Crystal record: CaMgNH (I-4m2)

This crystal was built from CaMgNF (I-4m2; itself made from Mg2NF by substitution) by replacing F by H.

Method
The geometry is from r2SCAN (VASP, 520 eV cutoff) under symmetry constraints. Single-point runs followed with the hybrid HSE06@PBE (GPAW). Values from PBE (GPAW) follow a separate relaxation.

Computing times, on virtual CPUs of a shared server
Method | k-points | One run
r2SCAN (VASP) | 6×6×6 | not given
r2SCAN (GPAW) | 6×6×6 | 6.8 min on 2 CPUs
PBE (GPAW) | 6×6×6 | 3.3 min on 2 CPUs
mBJ (VASP) | 6×6×6 | not given
HSE06@PBE (GPAW) | 3×3×3 | 1.8 min on 2 CPUs
One run is the wall time to compute the 8-atom cell from scratch, at fixed geometry with those k-points, plus any analysis of its bands, orbitals and charges, which differs between methods.

A machine-learned potential finds that this structure, once disturbed, distorts and gains at least 16 meV per atom. The HSE06@PBE k-mesh misses a band edge, which was reached by a step of 0.41 eV along the r2SCAN bands. In r2SCAN, the conduction edge lies off the points of symmetry and was only roughly located, which at times puts the electron mass 10% or more off.

Properties
Property | r2SCAN | HSE06@PBE | PBE
Band gap (eV) | 1.77 | 2.61 | 1.38
Formation energy (eV/atom) | −0.735 | n/a | −0.568
Volume per atom (Å³) | 13.35 | n/a | 13.55
Harmonic-mean electron mass (m_e) | 0.450 | n/a | 0.424
Harmonic-mean hole mass (m_e) | 1.02 | n/a | 1.07

In r2SCAN the gap is indirect; the valence edge is mainly N p. mBJ in the program VASP disagrees on the harmonic-mean electron mass, giving 0.577 m_e.

Stability
At 0 K, the machine-learned potential PET-MAD-S 1.6 finds it unstable, with imaginary vibration in a supercell of 64 atoms (down to 184i cm⁻¹).

Structure
data_CaMgNH
_symmetry_space_group_name_H-M 'I-4m2'
_symmetry_Int_Tables_number 119
_cell_length_a 4.64
_cell_length_b 4.64
_cell_length_c 9.92
_cell_angle_alpha 90
_cell_angle_beta 90
_cell_angle_gamma 90
loop_
_atom_site_label
_atom_site_fract_x
_atom_site_fract_y
_atom_site_fract_z
N1 0 0 0
N2 0.5 0 0.25
H1 0 0 0.5
H2 0 0.5 0.25
Mg1 0.5 0 0.0364
Ca1 0 0 0.2336